Tl2CrO3 (Cmcm)

The starting structure is that of Tl2TiO3 (Pnma), with Ti replaced by Cr.

VASP relaxed the atoms and the lattice in PBE+U, with PBE PAW potentials (O, Cr_pv, Tl_d), a 520 eV cutoff, Gaussian smearing of 0.05 eV, U = 3.7 eV on Cr d and 2×6×2 k-points along the computed cell's own vectors. r2SCAN was run once at that geometry, with no U, from the same starting spins. Its potential for Cr has the 3p shell in the core. The spins are collinear and spin–orbit coupling is left out, so no moment has an orbital part. An atom's moment is the part within a sphere round it, so the atoms' moments needn't add up to the cell's. In a test, such moments on V to Ni lay typically 0.2 to 0.4 μB from measured ordered moments. In a test, a search of spin orders like the one below ended with antiparallel spins for three in four known antiferromagnets, and with parallel ones for seven in eight ferromagnets.

Computing times, on virtual CPUs of a shared server
Method | k-points | Work | Runs | Total CPU time
PBE+U (VASP) | 2×6×2 | 1 cell of 24 atoms, relaxed | 4 | 5.5 h
r2SCAN (VASP) | 2×6×2 | 1 cell of 24 atoms, fixed geometry | 1 | 2.7 h
A total includes any relaxation, mostly from another method's geometry, and further runs for band edges, spin states, other properties or references, whose cells and meshes can differ.

The PBE+U formation energy is against the pure elements, each relaxed by the same method but with no U on Cr. It includes the fitted corrections of Wang et al. (2021) that the Materials Project uses: −0.687 eV for each O and −1.999 eV for each Cr. In a test on known compounds, such values lay typically 0.05 eV per atom from measured enthalpies, and over 0.18 in one case of ten. It doesn't show whether the crystal is stable against other compounds.

The crystal is orthorhombic, Cmcm (No. 63), with a = 9.909 Å, b = 12.471 Å, c = 3.980 Å. These and the sites are of the conventional cell, and the computed one has 24 atoms.

Element | Site | Position | Spin moment in PBE+U (μB) | Spin moment in r2SCAN (μB)
O | 4c | 0, 0.4398, 1/4 | −0.07 | −0.05
O | 8g | 0.3467, 0.1653, 1/4 | −0.06 | −0.03
Cr | 4c | 0, 0.5896, 1/4 | 2.13 | 2.02
Tl | 8g | 0.3064, 0.3712, 1/4 | 0.00 | 0.01

Net spin moment of the 24-atom cell: PBE+U gives 8.00 μB, r2SCAN gives 8.00 μB
Formation energy: PBE+U gives −1.495 eV/atom
Volume: PBE+U gives 20.49 Å³ per atom

In PBE+U the state given has parallel spins, and a gap at the computed k-points. Its spins started with sizes of 4 μB on Cr. The crystal was first relaxed from a start with parallel spins, and two other patterns of signs were then tried at that geometry. The first state is the one given. The nearest other had antiparallel spins that cancel, and lay within 1 meV per atom of Cr of it, above or below. So small a difference leaves the true order open. The relaxation kept the symmetry of the atoms and their starting spins. Any distortions of under 0.02 Å were then averaged out. The crystal started in the space group Pnma and ended in Cmcm.